Crystal record: Be3Cd5S8 (R3m)

Be3Cd5S8 was derived from Mg3Cd5S8 (R3m; itself made from CdS by substitution) by replacing Mg by Be.

How was it computed?
Structure relaxed by r2SCAN in our DFT code. Also run on that structure: the hybrid HSE06 (our DFT code).

Computing times, on virtual CPUs of a shared AMD EPYC server
Method | k-points | One run
r2SCAN (our DFT code) | 7×7×7 | 2.5 min on 2 CPUs
MS-B86bl (VASP) | 7×7×7 | not given
HSE06 (our DFT code) | 4×4×4 | 57 s on 4 CPUs
HSE12s+SOC (our DFT code) | 4×4×4 | 3.1 min on 16 CPUs
One run is the wall time to compute the 16-atom cell from scratch, at fixed geometry with those k-points, plus any analysis of its bands, orbitals and charges, which differs between methods.

The formation energy's elemental references include the S8 molecule. For the thermal conductivity, force constants were fitted to randomly displaced supercells, with k-meshes of their own, for the phonons' Boltzmann equation with three-phonon, four-phonon and isotope scattering. The crystal is perfect, ordered and at its 0 K volume, and conduction and scattering by electrons are left out. With r2SCAN or PBEsol, half of about 90 measured crystals came within a fifth and nine in ten within a factor of 2, not counting the softest and most anharmonic, for which no value is given. Heat that tunnels between modes is added, by Wigner's formula. Where vibrations are sensitive to thermal motion, as here, PBEsol has typically come out a sixth too low. A random alloy can conduct several times less than an ordered one, and tens of times less if its masses differ widely. A learned potential lacks long-range dipole forces, and is typically 10 to 25% from DFT.

What does the calculation predict?
Band gap (eV): r2SCAN gives 2.08, HSE06 gives 2.64
Formation energy (eV/atom): r2SCAN gives −0.840
Volume per atom (Å³): r2SCAN gives 21.05
Mean lattice thermal conductivity at 300 K (W/(m K)): r2SCAN gives 2.44

In r2SCAN the gap is direct; the valence edge is mainly S p; the conduction edge is mainly Cd s and S s. PBEsol in our DFT code disagrees on the mean lattice thermal conductivity at 300 K, giving 3.69 W/(m K).

What is known of its stability?
At 0 K, r2SCAN finds no imaginary vibration at the zone centre, though PBEsol in our DFT code finds a vibration that is very soft or unstable.

Where are the atoms?
The crystal is trigonal (R3m). Its primitive cell in extended XYZ format, in Å:
16
Lattice="1.9303 3.3434 0 -1.9303 3.3434 0 0 -2.2289 26.0893" pbc="T T T"
Be 0 4.458 6.683
Be 0 2.229 12.971
Be 0 2.229 22.872
S 0 0 2.43
S 0 2.229 6.069
S 0 4.458 8.739
S 0 0 12.356
S 0 2.229 15.027
S 0 4.458 18.619
S 0 0 22.258
S 0 2.229 24.928
Cd 0 4.458 26.034
Cd 0 2.229 3.562
Cd 0 0 9.85
Cd 0 4.458 16.133
Cd 0 0 19.75